Relaxed structures: Sc2GaN3

In Sc2GaN3, one Sc atom in 8 was replaced by Zr or In. All runs used one cell of 24 atoms, in which the atoms and the lattice relaxed.

Zr substituting for Sc in Sc2GaN3 (P-3m1), 1 in 8, relaxed in PBE (VASP):
{"group": "P3m1", "cell": {"a": 6.322, "c": 7.628}, "sites": [["Ga", "1c", "2/3", "1/3", 0.0006], ["Ga", "3d", 0.1685, 0.337, 0.0034], ["N", "1a", 0, 0, 0.1547], ["N", "1b", "1/3", "2/3", 0.844], ["N", "1c", "2/3", "1/3", 0.4988], ["N", "3d", 0.0003, 0.5001, 0.1564], ["N", "3d", 0.1656, 0.3312, 0.5008], ["N", "3d", 0.3334, 0.1667, 0.8413], ["Sc", "1b", "1/3", "2/3", 0.3294], ["Sc", "3d", 0.335, 0.1675, 0.3264], ["Sc", "3d", 0.5003, 0.0006, 0.672], ["Zr", "1a", 0, 0, 0.6718]]}

In substituting for Sc in Sc2GaN3 (P-3m1), 1 in 8, relaxed in PBE (VASP):
{"group": "P3m1", "cell": {"a": 6.336, "c": 7.645}, "sites": [["Ga", "1c", "2/3", "1/3", 0.0038], ["Ga", "3d", 0.1662, 0.3324, 0.0004], ["In", "1a", 0, 0, 0.6643], ["N", "1a", 0, 0, 0.1634], ["N", "1b", "1/3", "2/3", 0.84], ["N", "1c", "2/3", "1/3", 0.5029], ["N", "3d", 0.1717, 0.3433, 0.4948], ["N", "3d", 0.3343, 0.1672, 0.8482], ["N", "3d", 0.5006, 0.0011, 0.1578], ["Sc", "1b", "1/3", "2/3", 0.3258], ["Sc", "3d", 0.0007, 0.5004, 0.6734], ["Sc", "3d", 0.3337, 0.1669, 0.3253]]}
